Hexagonal Ca4Ni3F14 from first principles

The starting structure is that of Sr4Zn3F14 (P-62m), with Zn replaced by Ni, and Sr replaced by Ca.

Method
VASP relaxed the atoms and the lattice in PBE+U, with PBE PAW potentials (F, Ca_pv, Ni_pv), a 520 eV cutoff, Gaussian smearing of 0.05 eV, U = 6.2 eV on Ni d and 4×4×3 k-points along the computed cell's own vectors. r2SCAN was run once at that geometry, with no U, from the same starting spins. The spins are collinear and spin–orbit coupling is left out, so no moment has an orbital part. An atom's moment is the part within a sphere round it, so the atoms' moments needn't add up to the cell's. In a test, such moments on V to Ni lay typically 0.2 to 0.4 μB from measured ordered moments. In a test, a search of spin orders like the one below ended with antiparallel spins for three in four known antiferromagnets, and with parallel ones for seven in eight ferromagnets.

Computing times, on virtual CPUs of a shared server
Method | k-points | Work | Runs | Total CPU time
PBE+U (VASP) | 4×4×3 | 1 cell of 21 atoms, relaxed | 4 | 82 min
r2SCAN (VASP) | 4×4×3 | 1 cell of 21 atoms, fixed geometry | 1 | 73 min
A total includes any relaxation, mostly from another method's geometry, and further runs for band edges, spin states, other properties or references, whose cells and meshes can differ.

A machine-learned potential finds that the relaxed structure, once disturbed, distorts and gains about 7 meV per atom or more. The PBE+U formation energy is against the pure elements, each relaxed by the same method but with no U on Ni. It includes the fitted corrections of Wang et al. (2021) that the Materials Project uses: −0.462 eV for each F and −2.541 eV for each Ni. In a test on known compounds, such values lay typically 0.05 eV per atom from measured enthalpies, and over 0.18 in one case of ten. It doesn't show whether the crystal is stable against other compounds.

Results
Net spin moment of the 21-atom cell: PBE+U gives 2.00 μB, r2SCAN gives 2.01 μB
Formation energy: PBE+U gives −3.358 eV/atom
Volume: PBE+U gives 12.42 Å³ per atom

In PBE+U the state given has antiparallel spins that don't cancel, and a gap at the computed k-points. Its spins started with sizes of 3 μB on Ni. The crystal was first relaxed from a start with parallel spins, and one other pattern of signs was then tried at that geometry. That lay 4 meV per atom of Ni below the first state, so it was relaxed in its turn and is the one given. The first had parallel spins, with a net moment of 6.00 μB for this cell. So small a difference leaves the true order open. The relaxation kept the symmetry of the atoms and their starting spins. Any distortions of under 0.02 Å were then averaged out.

Structure
The crystal is hexagonal (P-62m). Its 21-atom cell in POSCAR format:
Ca4Ni3F14
1.0
6.6103 0 0
-3.3051 5.7247 0
0 0 6.8941
F Ca Ni
14 4 3
Direct
0.2327 0 0
0 0.5974 0.7186
0.4026 0.4026 0.7186
0.6667 0.3333 0
0.3333 0.6667 0
0.5974 0 0.7186
0.7673 0.7673 0
0.7455 0.7455 0.5
0 0.2545 0.5
0.2545 0 0.5
0.5974 0 0.2814
0 0.5974 0.2814
0.4026 0.4026 0.2814
0 0.2327 0
0.3333 0.6667 0.5
0.6667 0.3333 0.5
0 0 0.2675
0 0 0.7325
0.5404 0 0
0.4596 0.4596 0
0 0.5404 0

Spin moments in μB, in the same order of atoms:
PBE+U: 0.03 −0.02 0.02 0.02 0.02 0.02 0.03 0.00 0.00 0.00 0.02 −0.02 0.02 −0.02 0.00 0.00 0.00 0.00 1.84 1.84 −1.83
r2SCAN: 0.05 −0.04 0.04 0.03 0.03 0.04 0.05 0.00 0.00 0.00 0.04 −0.04 0.04 −0.03 0.00 0.00 0.00 0.00 1.75 1.75 −1.75